Computed properties of RbAu4Cd6 (P-6m2)

This crystal was derived from RbAu4In6 (P-6m2) by replacing In by Cd.

How was it computed?
The geometry is from r2SCAN (VASP, 450 eV cutoff) under symmetry constraints. Values from PBEsol (VASP) and the machine-learned potential PET-OMat-S follow a separate relaxation.

Computing times, on virtual CPUs of a shared Intel Xeon server
Method | k-points | One run
r2SCAN (VASP) | 5×5×7 | 3.2 min on 2 CPUs
PBEsol (VASP) | 5×5×7 | 2.4 min on 1 CPU
PET-OMat-S | n/a | under 1 s on 1 CPU
One run is the wall time to compute the 11-atom cell from scratch, at fixed geometry with those k-points, plus any analysis of its bands, orbitals and charges, which differs between methods.

The density of states is a broadened average over interpolated bands, and can be 20% or more from the value at the Fermi level itself.

Where are the atoms?
The crystal is hexagonal (P-6m2). Its primitive cell in extended XYZ format, in Å:
11
Lattice="7.9727 0 0 -3.9863 6.9045 0 0 0 4.5729" pbc="T T T"
Rb 0 0 0
Cd 2.419 3.207 0
Cd -1.587 5.519 2.286
Cd 3.986 0.491 0
Cd 0 2.771 2.286
Cd 5.554 3.207 0
Cd 1.587 5.519 2.286
Au 5.491 1.433 2.286
Au 0 4.603 0
Au 3.986 4.039 2.286
Au 2.481 1.433 2.286

What is known of its stability?
At 0 K, PET-OMat-S finds no imaginary vibration in a supercell of 22 atoms.

What does the calculation predict?
Property | Method and value
Formation energy (eV/atom) | r2SCAN gives −0.228, PBEsol gives −0.169, PET-OMat-S gives −0.211
Volume per atom (Å³) | r2SCAN gives 22.88, PBEsol gives 22.16, PET-OMat-S gives 23.88
Bulk modulus (GPa) | PET-OMat-S gives 51
Density of states within 0.4 eV of E_F (states/eV per atom) | r2SCAN gives 0.35, PBEsol gives 0.36

It has no band gap in r2SCAN.